Relaxed structures: BaFCl

In BaFCl, a fraction x of the Ba atoms was replaced by Sr. Every composition used one cell of 12 atoms with 4 of these sites, and the atoms and the lattice relaxed.

BaFCl (P4/nmm), relaxed in PBE (Quantum ESPRESSO):
{"group": "P4/nmm", "origin": 2, "cell": {"a": 4.443, "c": 7.346}, "sites": [["Ba", "2c", 0.25, 0.25, 0.7951], ["Cl", "2c", 0.25, 0.25, 0.3532], ["F", "2a", 0.25, 0.75, 0]]}

Ba3SrF4Cl4 (I4mm), relaxed in PBE (Quantum ESPRESSO):
{"group": "I4mm", "cell": {"a": 6.2, "c": 14.553}, "sites": [["Ba", "2a", 0, 0, 0.1446], ["Ba", "4b", 0, 0.5, 0.3528], ["Cl", "2a", 0, 0, 0.4308], ["Cl", "2a", 0, 0, 0.9261], ["Cl", "4b", 0, 0.5, 0.0744], ["F", "8c", 0.2427, 0.2427, 0.7471], ["Sr", "2a", 0, 0, 0.6556]]}

BaSrF2Cl2 (Imma), relaxed in PBE (Quantum ESPRESSO):
{"group": "Imma", "cell": {"a": 6.088, "b": 6.14, "c": 14.397}, "sites": [["Ba", "4e", 0, 0.25, 0.8558], ["Cl", "4e", 0, 0.25, 0.0753], ["Cl", "4e", 0, 0.25, 0.5702], ["F", "8g", 0.25, 0.0136, 0.25], ["Sr", "4e", 0, 0.25, 0.345]]}
